Relaxed structures: Ag3AuCu2Sn2

Biaxial strain was applied to Ag3AuCu2Sn2 in the (010) plane. Positive strain is tensile. Indices refer to the conventional cell of the ordered crystal (Pm). The atoms and the rest of the lattice relaxed, so that the only stress is the imposed one.

Ag3AuCu2Sn2 (Pm), -1.5% biaxial strain in the (010) plane, relaxed in PBEsol (VASP):
{"group": "Pm", "cell": {"a": 5.757, "b": 4.627, "c": 5.781, "beta": 119.3}, "sites": [["Ag", "1a", 0.8496, 0, 0.1643], ["Ag", "1b", 0.1703, 0.5, 0.8538], ["Ag", "1b", 0.6705, 0.5, 0.8439], ["Au", "1a", 0.8389, 0, 0.6657], ["Cu", "1a", 0.3172, 0, 0.1624], ["Cu", "1b", 0.1685, 0.5, 0.3265], ["Sn", "1a", 0.3292, 0, 0.6504], ["Sn", "1b", 0.6558, 0.5, 0.333]]}

Ag3AuCu2Sn2 (Pm), +1.5% biaxial strain in the (010) plane, relaxed in PBEsol (VASP):
{"group": "Pm", "cell": {"a": 5.932, "b": 4.452, "c": 5.957, "beta": 119.3}, "sites": [["Ag", "1a", 0.8559, 0, 0.1668], ["Ag", "1b", 0.1735, 0.5, 0.8605], ["Ag", "1b", 0.6695, 0.5, 0.8428], ["Au", "1a", 0.8387, 0, 0.6651], ["Cu", "1a", 0.3107, 0, 0.1685], ["Cu", "1b", 0.1744, 0.5, 0.3209], ["Sn", "1a", 0.3248, 0, 0.6463], ["Sn", "1b", 0.6525, 0.5, 0.3291]]}

Ag3AuCu2Sn2 (Pm), +3% biaxial strain in the (010) plane, relaxed in PBEsol (VASP):
{"group": "Pm", "cell": {"a": 6.02, "b": 4.374, "c": 6.045, "beta": 119.3}, "sites": [["Ag", "1a", 0.8618, 0, 0.1659], ["Ag", "1b", 0.1722, 0.5, 0.866], ["Ag", "1b", 0.6657, 0.5, 0.8394], ["Au", "1a", 0.8361, 0, 0.6616], ["Cu", "1a", 0.313, 0, 0.1753], ["Cu", "1b", 0.1791, 0.5, 0.3211], ["Sn", "1a", 0.3206, 0, 0.6459], ["Sn", "1b", 0.6514, 0.5, 0.3249]]}

Ag3AuCu2Sn2 (Pm), +3% biaxial strain in the (010) plane, other dimensions held, relaxed in PBEsol (VASP):
{"group": "Pm", "cell": {"a": 6.02, "b": 4.532, "c": 6.045, "beta": 119.3}, "sites": [["Ag", "1a", 0.855, 0, 0.1673], ["Ag", "1b", 0.1746, 0.5, 0.8613], ["Ag", "1b", 0.6725, 0.5, 0.8453], ["Au", "1a", 0.8426, 0, 0.6681], ["Cu", "1a", 0.3019, 0, 0.1648], ["Cu", "1b", 0.175, 0.5, 0.3171], ["Sn", "1a", 0.3261, 0, 0.6441], ["Sn", "1b", 0.6522, 0.5, 0.332]]}
